Relaxed structures: GeSn7

In GeSn7, one Ge atom in 4 was replaced by P or In. All runs used one cell of 32 atoms, in which the atoms and the lattice relaxed.

P substituting for Ge in GeSn7 (P-43m), 1 in 4, relaxed in PBE (VASP):
{"group": "I-43m", "cell": {"a": 13.091}, "sites": [["Ge", "6b", 0, 0, 0.5], ["P", "2a", 0, 0, 0], ["Sn", "8c", 0.1192, 0.1192, 0.8808], ["Sn", "24g", 0.002, 0.2491, 0.2491], ["Sn", "24g", 0.12, 0.3783, 0.6217]]}

In substituting for Ge in GeSn7 (P-43m), 1 in 4, relaxed in PBE (VASP):
{"group": "I-43m", "cell": {"a": 13.131}, "sites": [["Ge", "6b", 0, 0, 0.5], ["In", "2a", 0, 0, 0], ["Sn", "8c", 0.1255, 0.1255, 0.8745], ["Sn", "24g", 0.0018, 0.2518, 0.7482], ["Sn", "24g", 0.1195, 0.1195, 0.3782]]}
